Relaxed structures: Ru2CoNi2Al3

One point defect at a time was put into Ru2CoNi2Al3: Co vacancy; Ni-on-Co antisite; Co-on-Ru antisite (8-fold site). The perfect cell has 32 atoms. Its lattice was held, and the atoms relaxed.

A neutral Co vacancy in Ru2CoNi2Al3 (R3m), 32-atom cell, spin-polarized, relaxed in r2SCAN:
{"group": "R3m", "cell": {"a": 8.245, "c": 20.211}, "sites": [["Al", "3a", 0, 0, 0.1253], ["Al", "3a", 0, 0, 0.3749], ["Al", "3a", 0, 0, 0.6244], ["Al", "9b", 0.0006, 0.5003, 0.3746], ["Al", "9b", 0.0029, 0.5014, 0.6241], ["Al", "9b", 0.1679, 0.3357, 0.4592], ["Co", "9b", 0.167, 0.3339, 0.209], ["Ni", "3a", 0, 0, 0.4987], ["Ni", "3a", 0, 0, 0.9998], ["Ni", "9b", 0.0002, 0.5001, 0.5002], ["Ni", "9b", 0.0022, 0.5011, 0.0004], ["Ru", "3a", 0, 0, 0.2493], ["Ru", "3a", 0, 0, 0.7512], ["Ru", "9b", 0.1667, 0.3335, 0.0838], ["Ru", "9b", 0.1673, 0.3347, 0.582]]}

A neutral Co vacancy in Ru2CoNi2Al3 (R3m), 32-atom cell, spin-polarized, relaxed in PBEsol:
{"group": "R3m", "cell": {"a": 8.188, "c": 20.144}, "sites": [["Al", "3a", 0, 0, 0.1254], ["Al", "3a", 0, 0, 0.374], ["Al", "3a", 0, 0, 0.876], ["Al", "9b", 0.0013, 0.5006, 0.3733], ["Al", "9b", 0.1669, 0.3338, 0.4589], ["Al", "9b", 0.1674, 0.3348, 0.2102], ["Co", "9b", 0.1669, 0.3337, 0.9573], ["Ni", "3a", 0, 0, 0.0009], ["Ni", "3a", 0, 0, 0.5007], ["Ni", "9b", 0.1671, 0.3342, 0.3336], ["Ni", "9b", 0.1676, 0.3352, 0.8325], ["Ru", "3a", 0, 0, 0.2515], ["Ru", "3a", 0, 0, 0.7485], ["Ru", "9b", 0.1667, 0.3334, 0.0823], ["Ru", "9b", 0.167, 0.3341, 0.5849]]}

A neutral Ni-on-Co antisite in Ru2CoNi2Al3 (R3m), 32-atom cell, spin-polarized, relaxed in r2SCAN:
{"group": "R3m", "cell": {"a": 8.245, "c": 20.211}, "sites": [["Al", "3a", 0, 0, 0.1255], ["Al", "3a", 0, 0, 0.3749], ["Al", "3a", 0, 0, 0.6246], ["Al", "9b", 0.0002, 0.5001, 0.3749], ["Al", "9b", 0.002, 0.501, 0.6241], ["Al", "9b", 0.1675, 0.335, 0.4591], ["Co", "9b", 0.0003, 0.5001, 0.8756], ["Ni", "3a", 0, 0, 0.0005], ["Ni", "3a", 0, 0, 0.4996], ["Ni", "3a", 0, 0, 0.8757], ["Ni", "9b", 0.0004, 0.5002, 0.0003], ["Ni", "9b", 0.0006, 0.5003, 0.4999], ["Ru", "3a", 0, 0, 0.2492], ["Ru", "3a", 0, 0, 0.7502], ["Ru", "9b", 0.0006, 0.5003, 0.249], ["Ru", "9b", 0.1668, 0.3336, 0.0836]]}

A neutral Ni-on-Co antisite in Ru2CoNi2Al3 (R3m), 32-atom cell, spin-polarized, relaxed in PBEsol:
{"group": "R3m", "cell": {"a": 8.188, "c": 20.144}, "sites": [["Al", "3a", 0, 0, 0.1253], ["Al", "3a", 0, 0, 0.3736], ["Al", "3a", 0, 0, 0.876], ["Al", "9b", 0.0007, 0.5003, 0.3735], ["Al", "9b", 0.1668, 0.3335, 0.4588], ["Al", "9b", 0.1669, 0.3339, 0.21], ["Co", "9b", 0.0003, 0.5002, 0.6239], ["Ni", "3a", 0, 0, 0.0007], ["Ni", "3a", 0, 0, 0.4996], ["Ni", "3a", 0, 0, 0.6239], ["Ni", "9b", 0.1669, 0.3338, 0.8326], ["Ni", "9b", 0.1669, 0.3338, 0.334], ["Ru", "3a", 0, 0, 0.2515], ["Ru", "3a", 0, 0, 0.7494], ["Ru", "9b", 0.1667, 0.3335, 0.0823], ["Ru", "9b", 0.1674, 0.3348, 0.5849]]}

A neutral Co-on-Ru antisite (8-fold site) in Ru2CoNi2Al3 (R3m), 32-atom cell, spin-polarized, relaxed in r2SCAN:
{"group": "R3m", "cell": {"a": 8.245, "c": 20.211}, "sites": [["Al", "3a", 0, 0, 0.126], ["Al", "3a", 0, 0, 0.3744], ["Al", "3a", 0, 0, 0.6249], ["Al", "9b", 0.0012, 0.5006, 0.1257], ["Al", "9b", 0.1667, 0.3334, 0.7081], ["Al", "9b", 0.1687, 0.3375, 0.9572], ["Co", "3a", 0, 0, 0.2472], ["Co", "3a", 0, 0, 0.8755], ["Co", "9b", 0.0075, 0.5038, 0.8767], ["Ni", "3a", 0, 0, 0.5008], ["Ni", "3a", 0, 0, 0], ["Ni", "9b", 0.0002, 0.5001, 0.0004], ["Ni", "9b", 0.167, 0.3339, 0.8328], ["Ru", "3a", 0, 0, 0.7508], ["Ru", "9b", 0.1669, 0.3338, 0.5825], ["Ru", "9b", 0.1669, 0.3339, 0.0834]]}

A neutral Co-on-Ru antisite (8-fold site) in Ru2CoNi2Al3 (R3m), 32-atom cell, spin-polarized, relaxed in PBEsol:
{"group": "R3m", "cell": {"a": 8.188, "c": 20.144}, "sites": [["Al", "3a", 0, 0, 0.3761], ["Al", "3a", 0, 0, 0.626], ["Al", "3a", 0, 0, 0.8712], ["Al", "9b", 0.0004, 0.5002, 0.6256], ["Al", "9b", 0.0063, 0.5031, 0.3777], ["Al", "9b", 0.1675, 0.335, 0.2068], ["Co", "3a", 0, 0, 0.1237], ["Co", "3a", 0, 0, 0.7526], ["Co", "9b", 0.1716, 0.3432, 0.4562], ["Ni", "3a", 0, 0, 0.4991], ["Ni", "3a", 0, 0, 0.9997], ["Ni", "9b", 0.0004, 0.5002, 0.9991], ["Ni", "9b", 0.1674, 0.3347, 0.8348], ["Ru", "3a", 0, 0, 0.2486], ["Ru", "9b", 0.0005, 0.5003, 0.7514], ["Ru", "9b", 0.1668, 0.3336, 0.5827]]}
